Relaxed structures: AgZnIn2

In AgZnIn2, every Zn atom was replaced by Al, Cu or Au. Each began in the structure of AgZnIn2, and the atoms and the lattice relaxed within its symmetry.

AgZnIn2 (Amm2), relaxed in PBEsol:
{"group": "Amm2", "cell": {"a": 4.315, "b": 3.695, "c": 10.164}, "sites": [["Ag", "2a", 0, 0, 0.999], ["In", "2a", 0, 0, 0.7232], ["In", "2b", 0.5, 0, 0.4222], ["Zn", "2b", 0.5, 0, 0.1522]]}

AgZnIn2 (Amm2), relaxed in r2SCAN+SOC:
{"group": "Amm2", "cell": {"a": 4.34, "b": 3.759, "c": 10.2}, "sites": [["Ag", "2a", 0, 0, 0.9986], ["In", "2a", 0, 0, 0.7223], ["In", "2b", 0.5, 0, 0.4232], ["Zn", "2b", 0.5, 0, 0.1525]]}

AgAlIn2 (Amm2), unstable to distortion according to a learned potential, relaxed in PBEsol:
{"group": "Amm2", "cell": {"a": 4.277, "b": 4.031, "c": 9.922}, "sites": [["Ag", "2a", 0, 0, 0.9982], ["Al", "2b", 0.5, 0, 0.1516], ["In", "2a", 0, 0, 0.717], ["In", "2b", 0.5, 0, 0.4298]]}

AgAlIn2 (Amm2), unstable to distortion according to a learned potential, relaxed in r2SCAN+SOC:
{"group": "Amm2", "cell": {"a": 4.293, "b": 4.131, "c": 9.872}, "sites": [["Ag", "2a", 0, 0, 0.997], ["Al", "2b", 0.5, 0, 0.1528], ["In", "2a", 0, 0, 0.7131], ["In", "2b", 0.5, 0, 0.4338]]}

AgCuIn2 (Amm2), relaxed in PBEsol:
{"group": "Amm2", "cell": {"a": 4.306, "b": 3.374, "c": 10.321}, "sites": [["Ag", "2a", 0, 0, 0.0008], ["Cu", "2b", 0.5, 0, 0.1535], ["In", "2a", 0, 0, 0.7264], ["In", "2b", 0.5, 0, 0.4158]]}

AgCuIn2 (Amm2), relaxed in r2SCAN+SOC:
{"group": "Amm2", "cell": {"a": 4.339, "b": 3.408, "c": 10.385}, "sites": [["Ag", "2a", 0, 0, 0.0011], ["Cu", "2b", 0.5, 0, 0.1536], ["In", "2a", 0, 0, 0.7267], ["In", "2b", 0.5, 0, 0.4153]]}

AgAuIn2 (Amm2), relaxed in PBEsol:
{"group": "Amm2", "cell": {"a": 4.368, "b": 3.51, "c": 10.652}, "sites": [["Ag", "2a", 0, 0, 0.9898], ["Au", "2b", 0.5, 0, 0.1582], ["In", "2a", 0, 0, 0.7255], ["In", "2b", 0.5, 0, 0.4231]]}

AgAuIn2 (Amm2), relaxed in r2SCAN+SOC:
{"group": "Amm2", "cell": {"a": 4.346, "b": 3.593, "c": 10.736}, "sites": [["Ag", "2a", 0, 0, 0.9886], ["Au", "2b", 0.5, 0, 0.16], ["In", "2a", 0, 0, 0.7244], ["In", "2b", 0.5, 0, 0.4236]]}

AgAuIn2 (Amm2), held on the lattice of AgZnIn2, relaxed in r2SCAN:
{"group": "Amm2", "cell": {"a": 4.343, "b": 3.76, "c": 10.205}, "sites": [["Ag", "2a", 0, 0, 0.9872], ["Au", "2b", 0.5, 0, 0.1604], ["In", "2a", 0, 0, 0.7182], ["In", "2b", 0.5, 0, 0.4308]]}

AgAuIn2 (Amm2), held on the lattice of AgZnIn2, relaxed in PBEsol:
{"group": "Amm2", "cell": {"a": 4.315, "b": 3.695, "c": 10.165}, "sites": [["Ag", "2a", 0, 0, 0.9879], ["Au", "2b", 0.5, 0, 0.1596], ["In", "2a", 0, 0, 0.7191], ["In", "2b", 0.5, 0, 0.4299]]}

AgAuIn2 (Amm2), held on the lattice of AgZnIn2, relaxed in r2SCAN+SOC:
{"group": "Amm2", "cell": {"a": 4.34, "b": 3.759, "c": 10.199}, "sites": [["Ag", "2a", 0, 0, 0.9875], ["Au", "2b", 0.5, 0, 0.1602], ["In", "2a", 0, 0, 0.7183], ["In", "2b", 0.5, 0, 0.4306]]}
